Crystal record: Al7GaP2As6 (Pmm2)

This crystal was modelled from In7GaP2As6 (Pmm2; itself made from In4PAs3 by substitution) by replacing In by Al.

Method
The geometry is from r2SCAN (VASP, 450 eV cutoff) under symmetry constraints. Single-point runs followed with the hybrid HSE06 (VASP). Values from PBEsol (VASP) follow a separate relaxation.

Computing times, on virtual CPUs of a shared Intel Xeon server
Method | k-points | One run
r2SCAN (VASP) | 8×4×3 | 5.2 min on 2 CPUs
PBEsol (VASP) | 8×4×3 | 6.3 min on 1 CPU
r2SCAN-L (VASP) | 8×4×3 | 2.4 min on 4 CPUs
SCAN0 (VASP) | 4×2×2 | 5.8 min on 8 CPUs
HSE06 (VASP) | 4×2×2 | 9.9 min on 8 CPUs
One run is the wall time to compute the 16-atom cell from scratch, at fixed geometry with those k-points, plus any analysis of its bands, orbitals and charges, which differs between methods.

The formation energy's elemental references include orthorhombic P.

Structure
The crystal is orthorhombic (Pmm2). Its primitive cell in extended XYZ format, in Å:
16
Lattice="-3.9765 0 0 0 -7.9539 0 0 0 11.2428" pbc="T T T"
P 0 -3.977 4.216
P 0 -3.977 9.837
Ga -1.988 0 8.407
As -1.988 -2.017 1.405
As 0 0 4.218
As -1.988 -5.937 1.405
As -1.988 -2.023 7.025
As 0 0 9.842
As -1.988 -5.931 7.025
Al 0 -2.037 5.599
Al -1.988 0 2.79
Al 0 -5.917 5.599
Al -1.988 -3.977 2.878
Al 0 -2.041 11.218
Al 0 -5.913 11.218
Al -1.988 -3.977 8.503

Ga has 4 As at 2.45 Å.

Properties
Band gap (eV): r2SCAN gives 1.62, HSE06 gives 1.96, PBEsol gives 1.17
Formation energy (eV/atom): r2SCAN gives −0.635, PBEsol gives −0.450
Volume per atom (Å³): r2SCAN gives 22.22, PBEsol gives 22.25
Harmonic-mean electron mass (m_e): r2SCAN gives 0.315, PBEsol gives 0.307

In r2SCAN the gap is indirect; the valence edge is mainly As p; the conduction edge is mainly Al p and As s. SCAN0 typically makes a semiconductor's gap 0.7 eV too wide. The hybrid SCAN0 in the program VASP disagrees on the band gap, giving 2.79 eV.

Stability
At 0 K, the machine-learned potential PET-MAD-S 1.6 finds no imaginary vibration in a supercell of 32 atoms.